Relaxed structures: KTlAl2F8

Biaxial strain was applied to KTlAl2F8 in the (001) plane. Positive strain is tensile. Indices refer to the conventional cell of the ordered crystal (Cmmm). On the tetragonal axes of the simpler crystal in which Tl and K aren't told apart, (001) is of the type {001}. The atoms and the rest of the lattice relaxed, so that the only stress is the imposed one.

KTlAl2F8 (Cmmm), -1% biaxial strain in the (001) plane, relaxed in PBEsol (VASP):
{"group": "Cmmm", "cell": {"a": 7.106, "b": 7.107, "c": 6.288}, "sites": [["Al", "4e", 0.25, 0.25, 0], ["F", "4g", 0.1944, 0, 0], ["F", "4i", 0, 0.3061, 0], ["F", "8m", 0.25, 0.25, 0.284], ["K", "2c", 0, 0.5, 0.5], ["Tl", "2d", 0, 0, 0.5]]}

KTlAl2F8 (Cmmm), +1% biaxial strain in the (001) plane, relaxed in PBEsol (VASP):
{"group": "Cmmm", "cell": {"a": 7.25, "b": 7.25, "c": 6.228}, "sites": [["Al", "4e", 0.25, 0.25, 0], ["F", "4g", 0.2061, 0, 0], ["F", "4i", 0, 0.2944, 0], ["F", "8m", 0.25, 0.25, 0.2853], ["K", "2c", 0, 0.5, 0.5], ["Tl", "2d", 0, 0, 0.5]]}

KTlAl2F8 (Cmmm), +2% biaxial strain in the (001) plane, relaxed in PBEsol (VASP):
{"group": "Cmmm", "cell": {"a": 7.322, "b": 7.322, "c": 6.204}, "sites": [["Al", "4e", 0.25, 0.25, 0], ["F", "4g", 0.215, 0, 0], ["F", "4i", 0, 0.2855, 0], ["F", "8m", 0.25, 0.25, 0.2859], ["K", "2c", 0, 0.5, 0.5], ["Tl", "2d", 0, 0, 0.5]]}

KTlAl2F8 (Cmmm), +2% biaxial strain in the (001) plane, other dimensions held, relaxed in PBEsol (VASP):
{"group": "Cmmm", "cell": {"a": 7.322, "b": 7.322, "c": 6.257}, "sites": [["Al", "4e", 0.25, 0.25, 0], ["F", "4g", 0.2158, 0, 0], ["F", "4i", 0, 0.2847, 0], ["F", "8m", 0.25, 0.25, 0.2842], ["K", "2c", 0, 0.5, 0.5], ["Tl", "2d", 0, 0, 0.5]]}
